Relaxed structures: Sr2ScNbO6

In Sr2ScNbO6, every Sr atom was replaced by Mg or Ba. Each began in the structure of Sr2ScNbO6, and the atoms and the lattice relaxed within its symmetry.

Mg2ScNbO6 (C2/m), relaxed in PBEsol:
{"group": "C2/m", "cell": {"a": 9.279, "b": 5.561, "c": 5.176, "beta": 123.88}, "sites": [["Mg", "4i", 0.2496, 0, 0.7998], ["Nb", "2d", 0, 0.5, 0.5], ["O", "4i", 0.2369, 0.5, 0.5742], ["O", "8j", 0.0844, 0.2533, 0.8277], ["Sc", "2a", 0, 0, 0]]}

Ba2ScNbO6 (C2/m), held on the lattice of Sr2ScNbO6, relaxed in r2SCAN:
{"group": "C2/m", "cell": {"a": 9.851, "b": 5.699, "c": 5.731, "beta": 125.46}, "sites": [["Ba", "4i", 0.2499, 0.5, 0.2498], ["Nb", "2d", 0, 0.5, 0.5], ["O", "4i", 0.2445, 0.5, 0.7444], ["O", "8j", 0, 0.2557, 0.2562], ["Sc", "2a", 0, 0, 0]]}

Ba2ScNbO6 (C2/m), held on the lattice of Sr2ScNbO6, relaxed in PBEsol:
{"group": "C2/m", "cell": {"a": 9.798, "b": 5.67, "c": 5.705, "beta": 125.46}, "sites": [["Ba", "4i", 0.2499, 0.5, 0.2498], ["Nb", "2d", 0, 0.5, 0.5], ["O", "4i", 0.245, 0.5, 0.7448], ["O", "8j", 0, 0.2553, 0.2558], ["Sc", "2a", 0, 0, 0]]}
